Relaxed structures: BeZnS2

Biaxial strain was applied to BeZnS2 in the (001) plane. Positive strain is tensile. The atoms and the rest of the lattice relaxed, so that the only stress is the imposed one.

BeZnS2 (P-4m2), relaxed in WC (GPAW):
{"group": "P-4m2", "cell": {"a": 3.593, "c": 5.158}, "sites": [["Be", "1c", 0.5, 0.5, 0.5], ["S", "2g", 0, 0.5, 0.2772], ["Zn", "1a", 0, 0, 0]]}

BeZnS2 (P-4m2), relaxed in rSCAN (VASP):
{"group": "P-4m2", "cell": {"a": 3.603, "c": 5.182}, "sites": [["Be", "1c", 0.5, 0.5, 0.5], ["S", "2g", 0, 0.5, 0.2776], ["Zn", "1a", 0, 0, 0]]}

BeZnS2 (P-4m2), -3% biaxial strain in the (001) plane, relaxed in r2SCAN (VASP):
{"group": "P-4m2", "cell": {"a": 3.501, "c": 5.336}, "sites": [["Be", "1c", 0.5, 0.5, 0.5], ["S", "2g", 0, 0.5, 0.2773], ["Zn", "1a", 0, 0, 0]]}

BeZnS2 (P-4m2), -3% biaxial strain in the (001) plane, relaxed in PBEsol (Quantum ESPRESSO):
{"group": "P-4m2", "cell": {"a": 3.477, "c": 5.306}, "sites": [["Be", "1c", 0.5, 0.5, 0.5], ["S", "2g", 0, 0.5, 0.2782], ["Zn", "1a", 0, 0, 0]]}

BeZnS2 (P-4m2), -3% biaxial strain in the (001) plane, relaxed in WC (GPAW):
{"group": "P-4m2", "cell": {"a": 3.485, "c": 5.312}, "sites": [["Be", "1c", 0.5, 0.5, 0.5], ["S", "2g", 0, 0.5, 0.2774], ["Zn", "1a", 0, 0, 0]]}

BeZnS2 (P-4m2), -3% biaxial strain in the (001) plane, relaxed in rSCAN (VASP):
{"group": "P-4m2", "cell": {"a": 3.494, "c": 5.33}, "sites": [["Be", "1c", 0.5, 0.5, 0.5], ["S", "2g", 0, 0.5, 0.2778], ["Zn", "1a", 0, 0, 0]]}

BeZnS2 (P-4m2), -1.5% biaxial strain in the (001) plane, relaxed in r2SCAN (VASP):
{"group": "P-4m2", "cell": {"a": 3.556, "c": 5.265}, "sites": [["Be", "1c", 0.5, 0.5, 0.5], ["S", "2g", 0, 0.5, 0.2772], ["Zn", "1a", 0, 0, 0]]}

BeZnS2 (P-4m2), -1.5% biaxial strain in the (001) plane, relaxed in PBEsol (Quantum ESPRESSO):
{"group": "P-4m2", "cell": {"a": 3.531, "c": 5.23}, "sites": [["Be", "1c", 0.5, 0.5, 0.5], ["S", "2g", 0, 0.5, 0.2781], ["Zn", "1a", 0, 0, 0]]}

BeZnS2 (P-4m2), -1.5% biaxial strain in the (001) plane, relaxed in WC (GPAW):
{"group": "P-4m2", "cell": {"a": 3.539, "c": 5.236}, "sites": [["Be", "1c", 0.5, 0.5, 0.5], ["S", "2g", 0, 0.5, 0.2773], ["Zn", "1a", 0, 0, 0]]}

BeZnS2 (P-4m2), -1.5% biaxial strain in the (001) plane, relaxed in rSCAN (VASP):
{"group": "P-4m2", "cell": {"a": 3.548, "c": 5.257}, "sites": [["Be", "1c", 0.5, 0.5, 0.5], ["S", "2g", 0, 0.5, 0.2777], ["Zn", "1a", 0, 0, 0]]}

BeZnS2 (P-4m2), +1.5% biaxial strain in the (001) plane, relaxed in r2SCAN (VASP):
{"group": "P-4m2", "cell": {"a": 3.664, "c": 5.111}, "sites": [["Be", "1c", 0.5, 0.5, 0.5], ["S", "2g", 0, 0.5, 0.2771], ["Zn", "1a", 0, 0, 0]]}

BeZnS2 (P-4m2), +1.5% biaxial strain in the (001) plane, relaxed in PBEsol (Quantum ESPRESSO):
{"group": "P-4m2", "cell": {"a": 3.639, "c": 5.073}, "sites": [["Be", "1c", 0.5, 0.5, 0.5], ["S", "2g", 0, 0.5, 0.2781], ["Zn", "1a", 0, 0, 0]]}

BeZnS2 (P-4m2), +1.5% biaxial strain in the (001) plane, relaxed in WC (GPAW):
{"group": "P-4m2", "cell": {"a": 3.646, "c": 5.077}, "sites": [["Be", "1c", 0.5, 0.5, 0.5], ["S", "2g", 0, 0.5, 0.2772], ["Zn", "1a", 0, 0, 0]]}

BeZnS2 (P-4m2), +1.5% biaxial strain in the (001) plane, relaxed in rSCAN (VASP):
{"group": "P-4m2", "cell": {"a": 3.656, "c": 5.108}, "sites": [["Be", "1c", 0.5, 0.5, 0.5], ["S", "2g", 0, 0.5, 0.2775], ["Zn", "1a", 0, 0, 0]]}

BeZnS2 (P-4m2), +3% biaxial strain in the (001) plane, relaxed in r2SCAN (VASP):
{"group": "P-4m2", "cell": {"a": 3.718, "c": 5.033}, "sites": [["Be", "1c", 0.5, 0.5, 0.5], ["S", "2g", 0, 0.5, 0.2771], ["Zn", "1a", 0, 0, 0]]}

BeZnS2 (P-4m2), +3% biaxial strain in the (001) plane, relaxed in PBEsol (Quantum ESPRESSO):
{"group": "P-4m2", "cell": {"a": 3.693, "c": 4.991}, "sites": [["Be", "1c", 0.5, 0.5, 0.5], ["S", "2g", 0, 0.5, 0.2781], ["Zn", "1a", 0, 0, 0]]}

BeZnS2 (P-4m2), +3% biaxial strain in the (001) plane, relaxed in WC (GPAW):
{"group": "P-4m2", "cell": {"a": 3.7, "c": 4.995}, "sites": [["Be", "1c", 0.5, 0.5, 0.5], ["S", "2g", 0, 0.5, 0.2773], ["Zn", "1a", 0, 0, 0]]}

BeZnS2 (P-4m2), +3% biaxial strain in the (001) plane, relaxed in rSCAN (VASP):
{"group": "P-4m2", "cell": {"a": 3.71, "c": 5.029}, "sites": [["Be", "1c", 0.5, 0.5, 0.5], ["S", "2g", 0, 0.5, 0.2775], ["Zn", "1a", 0, 0, 0]]}

BeZnS2 (P-4m2), +3% biaxial strain in the (001) plane, other dimensions held, relaxed in r2SCAN (VASP):
{"group": "P-4m2", "cell": {"a": 3.718, "c": 5.186}, "sites": [["Be", "1c", 0.5, 0.5, 0.5], ["S", "2g", 0, 0.5, 0.2763], ["Zn", "1a", 0, 0, 0]]}

BeZnS2 (P-4m2), +3% biaxial strain in the (001) plane, other dimensions held, relaxed in PBEsol (Quantum ESPRESSO):
{"group": "P-4m2", "cell": {"a": 3.693, "c": 5.152}, "sites": [["Be", "1c", 0.5, 0.5, 0.5], ["S", "2g", 0, 0.5, 0.2772], ["Zn", "1a", 0, 0, 0]]}

BeZnS2 (P-4m2), +3% biaxial strain in the (001) plane, other dimensions held, relaxed in WC (GPAW):
{"group": "P-4m2", "cell": {"a": 3.7, "c": 5.158}, "sites": [["Be", "1c", 0.5, 0.5, 0.5], ["S", "2g", 0, 0.5, 0.2763], ["Zn", "1a", 0, 0, 0]]}

BeZnS2 (P-4m2), +3% biaxial strain in the (001) plane, other dimensions held, relaxed in rSCAN (VASP):
{"group": "P-4m2", "cell": {"a": 3.71, "c": 5.183}, "sites": [["Be", "1c", 0.5, 0.5, 0.5], ["S", "2g", 0, 0.5, 0.2767], ["Zn", "1a", 0, 0, 0]]}
